Relaxed structures: ZnGeN2

In ZnGeN2, every Ge atom was replaced by Si or Sn. Each began in the structure of ZnGeN2, and the atoms and the lattice relaxed within its symmetry.

ZnGeN2 (Ima2), unstable to distortion according to a learned potential, relaxed in LDA (VASP):
{"group": "Ima2", "cell": {"a": 5.471, "b": 7.317, "c": 5.227}, "sites": [["Ge", "4b", 0.25, 0.6331, 0.2469], ["N", "4a", 0, 0, 0.5914], ["N", "4b", 0.25, 0.6407, 0.5912], ["Zn", "4b", 0.25, 0.0614, 0.3205]]}

ZnSiN2 (Ima2), unstable to distortion according to a learned potential, relaxed in LDA (VASP):
{"group": "Ima2", "cell": {"a": 5.319, "b": 6.965, "c": 5.012}, "sites": [["N", "4a", 0, 0, 0.1103], ["N", "4b", 0.25, 0.1484, 0.5822], ["Si", "4b", 0.25, 0.1309, 0.2435], ["Zn", "4b", 0.25, 0.5692, 0.3141]]}

ZnSnN2 (Ima2), unstable to distortion according to a learned potential, relaxed in r2SCAN (VASP):
{"group": "Ima2", "cell": {"a": 5.811, "b": 8.182, "c": 5.695}, "sites": [["N", "4a", 0, 0, 0.4297], ["N", "4b", 0.25, 0.1357, 0.898], ["Sn", "4b", 0.25, 0.1346, 0.2507], ["Zn", "4b", 0.25, 0.5387, 0.1716]]}

ZnSnN2 (Ima2), unstable to distortion according to a learned potential, relaxed in LDA (VASP):
{"group": "Ima2", "cell": {"a": 5.736, "b": 8.085, "c": 5.652}, "sites": [["N", "4a", 0, 0, 0.4318], ["N", "4b", 0.25, 0.1338, 0.897], ["Sn", "4b", 0.25, 0.1353, 0.25], ["Zn", "4b", 0.25, 0.5396, 0.1712]]}

ZnSnN2 (Ima2), held on the lattice of ZnGeN2, relaxed in r2SCAN (VASP):
{"group": "Ima2", "cell": {"a": 5.527, "b": 7.406, "c": 5.264}, "sites": [["N", "4a", 0, 0, 0.5587], ["N", "4b", 0.25, 0.6122, 0.6173], ["Sn", "4b", 0.25, 0.6374, 0.2527], ["Zn", "4b", 0.25, 0.0955, 0.3213]]}

ZnSnN2 (Ima2), held on the lattice of ZnGeN2, relaxed in LDA (VASP):
{"group": "Ima2", "cell": {"a": 5.471, "b": 7.317, "c": 5.226}, "sites": [["N", "4a", 0, 0, 0.5555], ["N", "4b", 0.25, 0.6092, 0.619], ["Sn", "4b", 0.25, 0.6379, 0.2538], ["Zn", "4b", 0.25, 0.0997, 0.3216]]}
